Relaxed structures: NbMoB4

In NbMoB4, one Nb atom in 4 was replaced by Hf, Ta or W. All runs used one cell of 24 atoms, in which the atoms and the lattice relaxed.

Hf substituting for Nb in NbMoB4 (P6/mmm), 1 in 4, relaxed in PBEsol (GPAW):
{"group": "P6/mmm", "cell": {"a": 6.164, "c": 6.507}, "sites": [["B", "4h", "1/3", "2/3", 0.2531], ["B", "12o", 0.167, 0.3341, 0.2535], ["Hf", "1a", 0, 0, 0], ["Mo", "1b", 0, 0, 0.5], ["Mo", "3g", 0, 0.5, 0.5], ["Nb", "3f", 0, 0.5, 0]]}

Ta substituting for Nb in NbMoB4 (P6/mmm), 1 in 4, relaxed in PBEsol (GPAW):
{"group": "P6/mmm", "cell": {"a": 6.151, "c": 6.473}, "sites": [["B", "4h", "1/3", "2/3", 0.2523], ["B", "12o", 0.1666, 0.3332, 0.2521], ["Mo", "1b", 0, 0, 0.5], ["Mo", "3g", 0, 0.5, 0.5], ["Nb", "3f", 0, 0.5, 0], ["Ta", "1a", 0, 0, 0]]}

W substituting for Nb in NbMoB4 (P6/mmm), 1 in 4, relaxed in PBEsol (GPAW):
{"group": "P6/mmm", "cell": {"a": 6.12, "c": 6.504}, "sites": [["B", "4h", "1/3", "2/3", 0.2512], ["B", "12o", 0.166, 0.332, 0.2517], ["Mo", "1b", 0, 0, 0.5], ["Mo", "3g", 0, 0.5, 0.5], ["Nb", "3f", 0, 0.5, 0], ["W", "1a", 0, 0, 0]]}
